Hf2TaZrS8 (P3m1)

This crystal was built from Hf2TaSnS8 (P3m1; itself made from HfS2 by substitution) by replacing Sn by Zr.

How was it computed?
Our DFT code relaxed the cell in r2SCAN+rVV10, with our DFT code's soft PAW datasets, plane waves to 500 eV, Gaussian smearing of 0.1 eV. That geometry also served for the hybrid HSE06 (our DFT code). A copy was also relaxed with rVV10 (our DFT code) and LDA (VASP).

Computing times, on virtual CPUs of a shared AMD EPYC server
Method | k-points | One run
r2SCAN+rVV10 (our DFT code) | 10×10×2 | 1.8 min on 1 CPU
rVV10 (our DFT code) | 10×10×2 | 59 s on 1 CPU
LDA (VASP) | 10×10×2 | not given
r2SCAN-L (VASP) | 10×10×2 | not given
rSCAN (VASP) | 10×10×2 | not given
HSE06 (our DFT code) | 10×10×2 | 2.7 min on 8 CPUs
One run is the wall time to compute the 12-atom cell from scratch, at fixed geometry with those k-points, plus any analysis of its bands, orbitals and charges, which differs between methods.

The formation energy's elemental references include the S8 molecule. HSE06 tends to make a metal's bands too wide and its moments too large, so a GGA is often nearer to measurement. The density of states is a broadened average over interpolated bands, and can be 20% or more from the value at the Fermi level itself.

Where are the atoms?
The crystal is trigonal (P3m1). Its primitive cell in extended XYZ format, in Å:
12
Lattice="3.5762 0 0 -1.7881 3.0971 0 0 0 23.5227" pbc="T T T"
S 1.788 1.032 4.416
S 0 2.065 1.423
S 1.788 1.032 10.313
S 0 2.065 7.34
S 1.788 1.032 16.218
S 0 2.065 13.29
S 1.788 1.032 22.021
S 0 2.065 19.071
Zr 0 0 11.8
Hf 0 0 23.485
Hf 0 0 5.879
Ta 0 0 17.644

What is known of its stability?
At 0 K, rVV10 finds no imaginary vibration at the zone centre.

What does the calculation predict?
Formation energy (eV/atom): r2SCAN+rVV10 gives −1.697, rVV10 gives −1.536
Volume per atom (Å³): r2SCAN+rVV10 gives 21.71, rVV10 gives 22.08, LDA gives 20.06
Bulk modulus (GPa): r2SCAN+rVV10 gives 40, rVV10 gives 41
Density of states within 0.4 eV of E_F (states/eV per atom): r2SCAN+rVV10 gives 0.23, HSE06 gives 0.19, rVV10 gives 0.26, LDA gives 0.24
Shear modulus (GPa): r2SCAN+rVV10 gives 28, rVV10 gives 26
Highest phonon at Γ (cm⁻¹): rVV10 gives 345

It has no band gap in r2SCAN+rVV10. It has none in HSE06 either.